Au2SO4 (Fddd)

This crystal was modelled from Ag2SO4 (Fddd) by replacing Ag by Au.

Method
Structure relaxed by PBE+D3(BJ) in the program VASP. Also run on that structure: the hybrid HSE06 (our DFT code). Relaxed separately: the machine-learned potential SevenNet-0+D3(BJ) and r2SCAN+D4 (our DFT code).

Computing times, on virtual CPUs of a shared Intel Xeon (Granite Rapids) server
Method | k-points | One run
PBE+D3(BJ) (VASP) | 5×5×5 | not given
r2SCAN+D4 (our DFT code) | 5×5×5 | 1.9 min on 1 CPU
HSE06 (our DFT code) | 3×3×3 | 3.9 min on 2 CPUs
SevenNet-0+D3(BJ) | n/a | under 1 s on 1 CPU
One run is the wall time to compute the 14-atom cell from scratch, at fixed geometry with those k-points, plus any analysis of its bands, orbitals and charges, which differs between methods.

The cell's proportions changed by 55% as it relaxed. Relaxed with PBE+D3(BJ) (GPAW) in place of PBE+D3(BJ) (VASP), this cell has proportions that differ by 2%, so its geometry is uncertain. The formation energy's elemental references include the S8 molecule.

Structure
Orthorhombic, Fddd (No. 70, origin choice 1), with a = 4.992 Å, b = 11.485 Å, c = 16.065 Å
O 32h (0.329, 0.0729, 0.0562)
S 8b (0, 0, 1/2)
Au 16g (0, 0, 0.2056)

S has 4 O at 1.50 Å.

Stability
At 0 K, PBE+D3(BJ) finds almost no stiffness against one strain, though PBE+D3(BJ) in the program GPAW finds no imaginary vibration at the zone centre.

Properties
Property | PBE+D3(BJ) | HSE06 | SevenNet-0+D3(BJ) | r2SCAN+D4
Band gap (eV) | 0.99 | 2.26 | n/a | 1.31
Formation energy (eV/atom) | −0.612 | n/a | −0.659 | −0.695
Volume per atom (Å³) | 16.45 | n/a | 16.62 | 16.16
Harmonic-mean electron mass (m_e) | 0.800 | n/a | n/a | 0.784
Harmonic-mean hole mass (m_e) | n/a | n/a | n/a | 1.22
Highest TO phonon at Γ (cm⁻¹) | 998 | n/a | 969 | 1065

In PBE+D3(BJ) the gap is indirect; the valence edge is mainly Au d and O p. In GPAW, PBE+D3(BJ) gives a band gap of 0.84 eV and a formation energy of −0.561 eV/atom.